Computed properties of CaAu2P4 (I4/mmm)

This crystal was modelled from CaNi2P4 (I4/mmm) by replacing Ni by Au.

Method
Our DFT code relaxed the cell in r2SCAN, with our DFT code's soft PAW datasets, plane waves to 500 eV, Gaussian smearing of 0.1 eV. A copy was also relaxed with the hybrid HSE06 (our DFT code), PBEsol (our DFT code) and the machine-learned potential SevenNet-0.

Computing times, on virtual CPUs of a shared AMD EPYC server
Method | k-points | One run
r2SCAN (our DFT code) | 9×9×9 | 54 s on 1 CPU
r2SCAN (VASP) | 9×9×9 | not given
PBEsol (our DFT code) | 9×9×9 | 41 s on 1 CPU
r2SCAN (our DFT code, second run) | 9×9×9 | 39 s on 1 CPU
HSE06 (our DFT code) | 9×9×9 | 34 s on 12 CPUs
SevenNet-0 | n/a | under 1 s on 1 CPU
One run is the wall time to compute the 7-atom cell from scratch, at fixed geometry with those k-points, plus any analysis of its bands, orbitals and charges, which differs between methods.

The cell's proportions changed by 54% as it relaxed. A machine-learned potential finds that this structure, once disturbed, distorts and gains at least 124 meV per atom. The formation energy's elemental references include orthorhombic P. HSE06 tends to make a metal's bands too wide and its moments too large, so a GGA is often nearer to measurement. The density of states is a broadened average over interpolated bands, and can be 20% or more from the value at the Fermi level itself.

Structure
data_CaAu2P4
_symmetry_space_group_name_H-M 'I4/mmm'
_symmetry_Int_Tables_number 139
_cell_length_a 6.276
_cell_length_b 6.276
_cell_length_c 7.423
_cell_angle_alpha 90
_cell_angle_beta 90
_cell_angle_gamma 90
loop_
_atom_site_label
_atom_site_fract_x
_atom_site_fract_y
_atom_site_fract_z
P1 0.2494 0.5 0
Ca1 0 0 0
Au1 0 0.5 0.25

Properties
Property | Method and value
Formation energy (eV/atom) | r2SCAN gives −0.225, HSE06 gives −0.193, PBEsol gives −0.233, SevenNet-0 gives −0.335
Volume per atom (Å³) | r2SCAN gives 20.88, HSE06 gives 20.87, PBEsol gives 20.51, SevenNet-0 gives 21.18
Density of states at E_F (states/eV per atom) | r2SCAN gives 0.30, HSE06 gives 0.22, PBEsol gives 0.34
Highest phonon at Γ (cm⁻¹) | PBEsol gives 445, SevenNet-0 gives 382

It has no band gap in r2SCAN. It has none in HSE06 either.

Stability
At 0 K, PBEsol finds it unstable, with imaginary vibration at the zone centre (down to 67i cm⁻¹).